Relaxed structures: SiC

The amount of N in SiC was varied, by putting it in place of one C atom (site 4 of 5) in cells of 40 and 10 atoms. In each cell the atoms and the lattice relaxed.

N substituting for C (site 4 of 5) in SiC (R3m), 5% N, relaxed in PBEsol (VASP):
{"group": "R3m", "cell": {"a": 6.152, "c": 37.705}, "sites": [["C", "3a", 0, 0, 0], ["C", "3a", 0, 0, 0.1335], ["C", "3a", 0, 0, 0.4005], ["C", "3a", 0, 0, 0.5998], ["C", "9b", 0, 0.5, 0.4002], ["C", "9b", 0.0003, 0.5001, 0.9998], ["C", "9b", 0.0017, 0.5009, 0.5997], ["C", "9b", 0.1672, 0.3343, 0.1997], ["C", "9b", 0.1672, 0.3345, 0.4672], ["N", "3a", 0, 0, 0.8665], ["Si", "3a", 0, 0, 0.0835], ["Si", "3a", 0, 0, 0.3502], ["Si", "3a", 0, 0, 0.5496], ["Si", "3a", 0, 0, 0.816], ["Si", "3a", 0, 0, 0.9502], ["Si", "9b", 0.0003, 0.5001, 0.3501], ["Si", "9b", 0.1668, 0.3335, 0.1498], ["Si", "9b", 0.1669, 0.3339, 0.2832], ["Si", "9b", 0.1672, 0.3345, 0.417], ["Si", "9b", 0.17, 0.34, 0.8833]]}

N substituting for C (site 4 of 5) in SiC (R3m), 20% N, relaxed in PBEsol (VASP):
10
Lattice="-3.08 0 0 1.54 -2.6673 0 1.54 0.8891 12.4227" pbc="T T T"
C 0 0 0.007
Si 0 0 1.878
C -1.54 -0.889 2.537
Si -1.54 -0.889 4.377
N 0 0 4.982
Si 0 0 6.835
C 0 -1.778 7.384
Si 0 -1.778 9.295
C 1.54 -0.889 9.906
Si 1.54 -0.889 11.807
